Tetragonal Cs2TaOI5 from first principles

Cs2TaOI5 was modelled from Cs2TaOCl5 (I4mm) by replacing Cl by I.

How was it computed?
VASP relaxed the cell in HSE06, with PBE PAW potentials (O, I_GW, Cs_sv, Ta_pv), a 520 eV cutoff, Gaussian smearing of 0.02 eV, 25% exact exchange screened at 0.2 1/Å, and energies, forces and stresses corrected to twice the k-points along each axis by r2SCAN's change. That geometry also served for G0W0@HSE06 (VASP).

Computing times, on virtual CPUs of a shared Intel Xeon server
Method | k-points | One run
HSE06 (VASP) | 2×2×2 | not given
r2SCAN (VASP) | 5×5×5 | not given
rSCAN (Quantum ESPRESSO) | 5×5×5 | 26 min on 8 CPUs
TASK (GPAW) | 5×5×5 | not given
DD-RSH-CAM (VASP) | 3×3×3 | not given
G0W0@HSE06 (VASP) | 2×2×2 | not given
evGW0@PBEsol (VASP) | 2×2×2 | not given
One run is the wall time to compute the 9-atom cell from scratch, at fixed geometry with those k-points, plus any analysis of its bands, orbitals and charges, which differs between methods. One run of DD-RSH-CAM (VASP) leaves out the run for its permittivity. Semilocal runs correct the energies, forces and stresses of HSE06 (VASP) for a coarse k-mesh, and a single run's time leaves them out.

A machine-learned potential finds that this structure, once disturbed, distorts and gains at least 8 meV per atom. The G0W0@HSE06 gap is rough, as its basis and k-mesh aren't fully converged. Spin-orbit coupling is left out of the properties listed below, though the crystal holds I. The formation energy's elemental references include the I2 molecule. The HSE06 k-mesh is coarse, which can put its gap about 0.05 eV off.

Where are the atoms?
The crystal is tetragonal (I4mm). Its primitive cell in extended XYZ format, in Å:
9
Lattice="-4.0844 4.0844 6.0203 4.0844 -4.0844 6.0203 4.0844 4.0844 -6.0203" pbc="T T T"
O 0 0 1.016
I 0 0 5.818
I 1.97 1.97 2.975
I -1.97 1.97 2.975
I 2.115 2.115 -3.045
I 1.97 -1.97 2.975
Cs 4.084 0 6.004
Cs 0 4.084 6.004
Ta 0 0 2.738

What does the calculation predict?
Method | Band gap (eV) | Formation energy (eV/atom) | Volume per atom (Å³) | Harmonic-mean electron mass (m_e)
HSE06 | 2.02 | −1.468 | 44.64 | 1.000
G0W0@HSE06 | 3.34 | n/a | n/a | n/a

In HSE06 the gap is indirect; the valence edge is mainly I p; the conduction edge is mainly Ta d. The self-consistent evGW0@PBEsol in the program VASP gives a band gap of 3.32 eV. Local-orbital LDA in the program SIESTA disagrees on the volume per atom, giving 36.96 Å³. The machine-learned potential MACE-MPA-0 disagrees on the volume per atom, giving 49.11 Å³.

What is known of its stability?
At 0 K, PBEsol in the program VASP finds a vibration that is very soft or unstable.